Relaxed structures: TaS2

In TaS2, every S atom was replaced by O or Te. Each began in the structure of TaS2, and the atoms and the lattice relaxed within its symmetry.

TaS2 (Fmm2), unstable to distortion according to a learned potential, relaxed in r2SCAN+D3(BJ):
{"group": "Fmm2", "cell": {"a": 3.327, "b": 12.365, "c": 5.735}, "sites": [["S", "8c", 0, 0.1255, 0.6667], ["Ta", "4a", 0, 0, 0.0002]]}

TaS2 (Fmm2), unstable to distortion according to a learned potential, relaxed in rVV10:
{"group": "Fmm2", "cell": {"a": 3.37, "b": 12.403, "c": 5.805}, "sites": [["S", "8c", 0, 0.1271, 0.6666], ["Ta", "4a", 0, 0, 0.0003]]}

TaS2 (Fmm2), unstable to distortion according to a learned potential, relaxed in HSE06+D3(BJ):
{"group": "Fmm2", "cell": {"a": 3.288, "b": 11.885, "c": 5.653}, "sites": [["S", "8c", 0, 0.1307, 0.6666], ["Ta", "4a", 0, 0, 0.0004]]}

TaO2 (Fmm2), relaxed in r2SCAN+D3(BJ):
{"group": "Fmm2", "cell": {"a": 2.934, "b": 9.942, "c": 5.145}, "sites": [["O", "8c", 0, 0.1179, 0.6718], ["Ta", "4a", 0, 0, 0.99]]}

TaO2 (Fmm2), relaxed in rVV10:
{"group": "Fmm2", "cell": {"a": 2.983, "b": 9.865, "c": 5.216}, "sites": [["O", "8c", 0, 0.1206, 0.6716], ["Ta", "4a", 0, 0, 0.9905]]}

TaO2 (Fmm2), relaxed in HSE06+D3(BJ):
{"group": "Fmm2", "cell": {"a": 2.924, "b": 9.687, "c": 5.125}, "sites": [["O", "8c", 0, 0.1202, 0.6727], ["Ta", "4a", 0, 0, 0.9882]]}

TaTe2 (Fmm2), unstable to distortion according to a learned potential, relaxed in r2SCAN+D3(BJ):
{"group": "Fmm2", "cell": {"a": 3.695, "b": 14.07, "c": 6.356}, "sites": [["Ta", "4a", 0, 0, 0.0007], ["Te", "8c", 0, 0.1286, 0.6664]]}

TaTe2 (Fmm2), unstable to distortion according to a learned potential, relaxed in rVV10:
{"group": "Fmm2", "cell": {"a": 3.751, "b": 14.139, "c": 6.444}, "sites": [["Ta", "4a", 0, 0, 0.0008], ["Te", "8c", 0, 0.1303, 0.6664]]}

TaTe2 (Fmm2), unstable to distortion according to a learned potential, relaxed in HSE06+D3(BJ):
{"group": "Fmm2", "cell": {"a": 3.616, "b": 13.296, "c": 6.183}, "sites": [["Ta", "4a", 0, 0, 0.9983], ["Te", "8c", 0, 0.1364, 0.334]]}
